Relaxed structures: CsRbCa2Bi2

One point defect at a time was put into CsRbCa2Bi2: Ca vacancy; Bi vacancy (site 1 of 2); Bi interstitial. The perfect cell has 24 atoms. Its lattice was held, and the atoms relaxed.

CsRbCa2Bi2 (P4mm), relaxed in r2SCAN+D4:
{"group": "P4mm", "cell": {"a": 5.476, "c": 8.797}, "sites": [["Bi", "1a", 0, 0, 0.4423], ["Bi", "1b", 0.5, 0.5, 0.8305], ["Ca", "2c", 0, 0.5, 0.6358], ["Cs", "1a", 0, 0, 0.0014], ["Rb", "1b", 0.5, 0.5, 0.2748]]}

A neutral Ca vacancy in CsRbCa2Bi2 (P4mm), 24-atom cell, spin-polarized, relaxed in r2SCAN:
{"group": "Imm2", "cell": {"a": 10.996, "b": 10.996, "c": 17.639}, "sites": [["Bi", "4c", 0.2401, 0, 0.5837], ["Bi", "4c", 0.2483, 0.5, 0.584], ["Bi", "4d", 0, 0.2435, 0.2793], ["Bi", "4d", 0, 0.2524, 0.7802], ["Ca", "2a", 0, 0, 0.1762], ["Ca", "2a", 0, 0, 0.6897], ["Ca", "2b", 0, 0.5, 0.6821], ["Ca", "8e", 0.2495, 0.2507, 0.1822], ["Cs", "4d", 0, 0.2527, 0.5006], ["Cs", "4d", 0, 0.2618, 0.0035], ["Rb", "4c", 0.2352, 0.5, 0.3582], ["Rb", "4c", 0.2482, 0.5, 0.8604]]}

A neutral Ca vacancy in CsRbCa2Bi2 (P4mm), 24-atom cell, spin-polarized, relaxed in PBEsol:
{"group": "Imm2", "cell": {"a": 10.861, "b": 10.861, "c": 17.399}, "sites": [["Bi", "4c", 0.2391, 0, 0.583], ["Bi", "4c", 0.2482, 0.5, 0.5821], ["Bi", "4d", 0, 0.2438, 0.2797], ["Bi", "4d", 0, 0.2529, 0.7821], ["Ca", "2a", 0, 0, 0.1757], ["Ca", "2a", 0, 0, 0.6902], ["Ca", "2b", 0, 0.5, 0.682], ["Ca", "8e", 0.2497, 0.2496, 0.682], ["Cs", "4d", 0, 0.2535, 0.5007], ["Cs", "4d", 0, 0.2621, 0.0045], ["Rb", "4c", 0.2356, 0.5, 0.3578], ["Rb", "4c", 0.2485, 0.5, 0.8606]]}

A neutral Ca vacancy in CsRbCa2Bi2 (P4mm), 24-atom cell, spin-polarized, relaxed in r2SCAN+D4:
{"group": "Imm2", "cell": {"a": 10.952, "b": 10.952, "c": 17.593}, "sites": [["Bi", "4c", 0.2404, 0, 0.5831], ["Bi", "4c", 0.2485, 0.5, 0.5835], ["Bi", "4d", 0, 0.2442, 0.2798], ["Bi", "4d", 0, 0.2523, 0.7806], ["Ca", "2a", 0, 0, 0.1765], ["Ca", "2a", 0, 0, 0.6895], ["Ca", "2b", 0, 0.5, 0.6821], ["Ca", "8e", 0.2493, 0.2511, 0.1822], ["Cs", "4d", 0, 0.2529, 0.5004], ["Cs", "4d", 0, 0.2614, 0.0033], ["Rb", "4c", 0.2357, 0.5, 0.3586], ["Rb", "4c", 0.248, 0.5, 0.8607]]}

A neutral Bi vacancy (site 1 of 2) in CsRbCa2Bi2 (P4mm), 24-atom cell, spin-polarized, relaxed in r2SCAN:
{"group": "I4mm", "cell": {"a": 10.996, "c": 17.639}, "sites": [["Bi", "2a", 0, 0, 0.7763], ["Bi", "4b", 0, 0.5, 0.277], ["Bi", "8c", 0.2487, 0.2487, 0.0863], ["Ca", "8d", 0, 0.2438, 0.1828], ["Ca", "8d", 0, 0.2509, 0.6804], ["Cs", "2a", 0, 0, 0.4927], ["Cs", "2a", 0, 0, 0.9989], ["Cs", "4b", 0, 0.5, 0.4995], ["Rb", "8c", 0.2373, 0.2373, 0.865]]}

A neutral Bi vacancy (site 1 of 2) in CsRbCa2Bi2 (P4mm), 24-atom cell, spin-polarized, relaxed in PBEsol:
{"group": "I4mm", "cell": {"a": 10.861, "c": 17.399}, "sites": [["Bi", "2a", 0, 0, 0.7778], ["Bi", "4b", 0, 0.5, 0.2802], ["Bi", "8c", 0.2481, 0.2481, 0.084], ["Ca", "8d", 0, 0.2477, 0.1837], ["Ca", "8d", 0, 0.2506, 0.6803], ["Cs", "2a", 0, 0, 0.001], ["Cs", "2a", 0, 0, 0.4907], ["Cs", "4b", 0, 0.5, 0], ["Rb", "8c", 0.2366, 0.2366, 0.8643]]}

A neutral Bi interstitial in CsRbCa2Bi2 (P4mm), 24-atom cell, relaxed in r2SCAN:
25
Lattice="0 -10.996 0 -10.996 0 0 5.498 -5.498 -8.8195" pbc="T T T"
Cs 0.016 -16.338 -8.797
Cs 0.016 -11.152 -8.797
Rb 4.153 -13.745 -7.029
Rb -2.701 -13.745 -6.398
Rb 2.705 -8.247 -6.402
Rb -2.72 -8.247 -6.315
Bi 0.922 -13.745 -5.893
Bi -5.436 -11.006 -4.92
Bi -0.095 -10.883 -4.923
Bi -0.095 -5.611 -4.923
Bi -5.436 -5.488 -4.92
Ca -8.254 -11.156 -3.381
Ca -8.254 -5.338 -3.381
Ca -5.511 -8.247 -3.265
Ca -2.779 -11.01 -3.163
Ca -2.779 -5.484 -3.163
Ca 0.058 -8.247 -3.105
Ca -5.503 -2.749 -3.135
Ca 0.022 -2.749 -2.974
Bi -8.221 -8.247 -1.588
Bi -2.732 -8.247 -1.619
Bi -8.189 -2.749 -1.352
Bi -2.758 -2.749 -1.436
Cs -10.823 -5.34 -0.013
Cs -10.823 -0.158 -0.013

A neutral Bi interstitial in CsRbCa2Bi2 (P4mm), 24-atom cell, relaxed in PBEsol:
25
Lattice="0 -10.8606 0 -10.8606 0 0 5.4303 -5.4303 -8.6996" pbc="T T T"
Cs 0.012 -16.141 -8.692
Cs 0.012 -11.01 -8.692
Rb 4.132 -13.576 -6.938
Rb -2.655 -13.576 -6.301
Rb 2.676 -8.145 -6.303
Rb -2.694 -8.145 -6.22
Bi 0.949 -13.576 -5.816
Bi -5.366 -10.865 -4.878
Bi -0.103 -10.754 -4.884
Bi -0.103 -5.536 -4.884
Bi -5.366 -5.426 -4.878
Ca -8.158 -11.026 -3.339
Ca -8.158 -5.265 -3.339
Ca -5.447 -8.145 -3.218
Ca -2.747 -10.877 -3.111
Ca 0.053 -8.145 -3.058
Ca -2.747 -5.414 -3.111
Ca -5.444 -2.715 -3.103
Ca 0.011 -2.715 -2.921
Bi -2.708 -8.145 -1.563
Bi -8.122 -8.145 -1.539
Bi -2.738 -2.715 -1.385
Bi -8.088 -2.715 -1.307
Cs -10.686 -5.267 -0.026
Cs -10.686 -0.164 -0.026

A neutral Bi interstitial in CsRbCa2Bi2 (P4mm), 24-atom cell, relaxed in r2SCAN+D4:
25
Lattice="0 -10.9515 0 -10.9515 0 0 5.4758 -5.4758 -8.7967" pbc="T T T"
Cs 0.016 -16.279 -8.774
Cs 0.016 -11.099 -8.774
Rb 4.156 -13.689 -7.019
Rb -2.686 -13.689 -6.387
Rb 2.696 -8.214 -6.386
Rb -2.717 -8.214 -6.302
Bi 0.934 -13.689 -5.879
Bi -5.414 -10.958 -4.915
Bi -0.097 -10.834 -4.92
Bi -0.097 -5.594 -4.92
Bi -5.414 -5.47 -4.915
Ca -8.222 -11.111 -3.372
Ca -8.222 -5.316 -3.372
Ca -5.491 -8.214 -3.251
Ca -2.769 -10.965 -3.154
Ca -2.769 -5.462 -3.154
Ca 0.056 -8.214 -3.092
Ca -5.483 -2.738 -3.132
Ca 0.02 -2.738 -2.968
Bi -8.19 -8.214 -1.568
Bi -2.724 -8.214 -1.601
Bi -2.75 -2.738 -1.423
Bi -8.155 -2.738 -1.34
Cs -10.784 -5.315 -0.011
Cs -10.784 -0.161 -0.011
